Computed properties of SnGeTe4 (Cmc21)

SnGeTe4 was modelled from HfGeTe4 (Cmc21) by replacing Hf by Sn.

rev-vdW-DF2: plane-wave DFT (VASP), gave the structure
r2SCAN+rVV10: meta-GGA DFT (VASP), relaxed for itself

Computing times, on virtual CPUs of a shared server
Method | k-points | One run
rev-vdW-DF2 (VASP) | 7×7×3 | 2.2 min on 8 CPUs
r2SCAN+rVV10 (VASP) | 7×7×3 | 3.3 min on 16 CPUs
One run is the wall time to compute the 12-atom cell from scratch, at fixed geometry with those k-points, plus any analysis of its bands, orbitals and charges, which differs between methods.

An atom moved by 1.1 Å as the cell relaxed, so its bonds may not be those that it was built with. The cell's proportions changed by 25% as it relaxed. The density of states is a broadened average over interpolated bands, and can be 20% or more from the value at the Fermi level itself.

Orthorhombic, Cmc21 (No. 36), with a = 4.254 Å, b = 14.657 Å, c = 11.930 Å
Ge 4a (0, 0.3016, 0.4820)
Te 4a (0, 0.0433, 0.7447), 4a (0, 0.0524, 0.9753), 4a (0, 0.6575, 0.2089), 4a (0, 0.6634, 0.4899)
Sn 4a (0, 0.3055, 0.2314)

Property | rev-vdW-DF2 | r2SCAN+rVV10
Formation energy (eV/atom) | −0.063 | n/a
Volume per atom (Å³) | 31.00 | 31.67
Density of states within 0.4 eV of E_F (states/eV per atom) | 0.45 | 0.33

It has no band gap in rev-vdW-DF2, and the states at the Fermi level are mainly Te p. Local-orbital LDA in the program SIESTA disagrees on the volume per atom, giving 28.74 Å³.

At 0 K, local-orbital LDA in the program SIESTA finds no imaginary vibration at the zone centre.